Monoclinic Ga4AlIn3As4Sb4 from first principles

Ga4AlIn3As4Sb4 was derived from GaAlPSb (P2/m; itself made from GaP by substitution) by replacing P by As, then replacing 75% of the Al by In in an ordered pattern.

How was it computed?
We optimised the atoms and lattice with plane-wave r2SCAN in VASP, keeping the symmetry. For comparison we relaxed it with PBEsol (GPAW) and the machine-learned potential PET-OMAD-S.

Computing times, on virtual CPUs of a shared Intel Xeon server
Method | k-points | One run
r2SCAN (VASP) | 5×5×5 | not given
PBEsol (GPAW) | 5×5×5 | 7.5 min on 8 CPUs
PET-OMAD-S | n/a | under 1 s on 1 CPU
One run is the wall time to compute the 16-atom cell from scratch, at fixed geometry with those k-points, plus any analysis of its bands, orbitals and charges, which differs between methods.

Where are the atoms?
data_Ga4AlIn3As4Sb4
_symmetry_space_group_name_H-M 'Cm'
_symmetry_Int_Tables_number 8
_cell_length_a 14.994
_cell_length_b 8.572
_cell_length_c 8.735
_cell_angle_alpha 90
_cell_angle_beta 125.47
_cell_angle_gamma 90
loop_
_atom_site_label
_atom_site_fract_x
_atom_site_fract_y
_atom_site_fract_z
Al1 0.0584 0 0.7041
In1 0.5517 0 0.6866
In2 0.9563 0 0.3342
In3 0.4441 0 0.3061
As1 0.9365 0 0.8146
As2 0.4332 0 0.8196
As3 0.0651 0 0.1784
As4 0.5657 0 0.1791
Ga1 0.3151 0.2489 0.6777
Ga2 0.1829 0.2486 0.3155
Sb1 0.1885 0.2437 0.8038
Sb2 0.3079 0.2545 0.1917

What does the calculation predict?
Formation energy (eV/atom): r2SCAN gives −0.113, PBEsol gives −0.006, PET-OMAD-S gives −0.012
Volume per atom (Å³): r2SCAN gives 28.57, PBEsol gives 28.16, PET-OMAD-S gives 28.18
Bulk modulus (GPa): PET-OMAD-S gives 46

It has no band gap in r2SCAN.

What is known of its stability?
At 0 K, PET-OMAD-S finds no imaginary vibration at the zone centre.